Relaxed structures: Ge5Si7

In Ge5Si7, one Si atom in 21 (site 4 of 7) was replaced by Al or P. All runs used one cell of 36 atoms, in which the atoms and the lattice relaxed.

Al substituting for Si (site 4 of 7) in Ge5Si7 (P3m1), 1 in 21, relaxed in PBE (GPAW):
{"group": "P31m", "cell": {"a": 6.872, "c": 19.341}, "sites": [["Al", "1a", 0, 0, 0.5774], ["Ge", "1a", 0, 0, 0.0855], ["Ge", "1a", 0, 0, 0.2139], ["Ge", "1a", 0, 0, 0.7067], ["Ge", "2b", "1/3", "2/3", 0.0856], ["Ge", "2b", "1/3", "2/3", 0.2145], ["Ge", "2b", "1/3", "2/3", 0.7044], ["Ge", "3c", 0, 0.3346, 0.8729], ["Ge", "3c", 0, 0.6668, 0.0402], ["Si", "2b", "1/3", "2/3", 0.5772], ["Si", "3c", 0, 0.3321, 0.3787], ["Si", "3c", 0, 0.3325, 0.256], ["Si", "3c", 0, 0.3328, 0.7471], ["Si", "3c", 0, 0.6575, 0.5405], ["Si", "3c", 0, 0.6642, 0.4176], ["Si", "3c", 0, 0.6675, 0.9147]]}

P substituting for Si (site 4 of 7) in Ge5Si7 (P3m1), 1 in 21, spin-polarized, relaxed in PBE (GPAW):
{"group": "P31m", "cell": {"a": 6.853, "c": 19.242}, "sites": [["Ge", "1a", 0, 0, 0.0854], ["Ge", "1a", 0, 0, 0.2149], ["Ge", "1a", 0, 0, 0.704], ["Ge", "2b", "1/3", "2/3", 0.0855], ["Ge", "2b", "1/3", "2/3", 0.2146], ["Ge", "2b", "1/3", "2/3", 0.7044], ["Ge", "3c", 0, 0.3319, 0.8717], ["Ge", "3c", 0, 0.6664, 0.0398], ["P", "1a", 0, 0, 0.5771], ["Si", "2b", "1/3", "2/3", 0.5792], ["Si", "3c", 0, 0.3338, 0.2568], ["Si", "3c", 0, 0.334, 0.38], ["Si", "3c", 0, 0.3345, 0.7454], ["Si", "3c", 0, 0.6657, 0.541], ["Si", "3c", 0, 0.6661, 0.9139], ["Si", "3c", 0, 0.6684, 0.4183]]}
